Relaxed structures: Ga3N2As

Shear strain was applied to Ga3N2As between [100] and [010]. The strain is the decrease of the right angle between them, in hundredths of a radian. Indices refer to the conventional cell of the ordered crystal (Imm2). Only the atoms relaxed in the strained cells.

Ga3N2As (Imm2), +2.25% shear strain between [100] and [010], relaxed in PBE (VASP):
{"group": "C2", "cell": {"a": 11.0, "b": 4.93, "c": 3.483, "beta": 107.16}, "sites": [["As", "2b", 0, 0.7452, 0.5], ["Ga", "2a", 0, 0.0745, 0], ["Ga", "4c", 0.1908, 0.4667, 0.6909], ["N", "4c", 0.1733, 0.2484, 0.1731]]}

Ga3N2As (Imm2), +4.5% shear strain between [100] and [010], relaxed in PBE (VASP):
{"group": "C2", "cell": {"a": 10.927, "b": 4.93, "c": 3.483, "beta": 105.99}, "sites": [["As", "2b", 0, 0.7452, 0.5], ["Ga", "2a", 0, 0.0744, 0], ["Ga", "4c", 0.1908, 0.4668, 0.6912], ["N", "4c", 0.1733, 0.2484, 0.1729]]}

Ga3N2As (Imm2), +6.75% shear strain between [100] and [010], relaxed in PBE (VASP):
{"group": "C2", "cell": {"a": 10.855, "b": 4.93, "c": 3.484, "beta": 104.81}, "sites": [["As", "2b", 0, 0.745, 0.5], ["Ga", "2a", 0, 0.0743, 0], ["Ga", "4c", 0.1909, 0.4668, 0.6915], ["N", "4c", 0.1733, 0.2485, 0.1727]]}
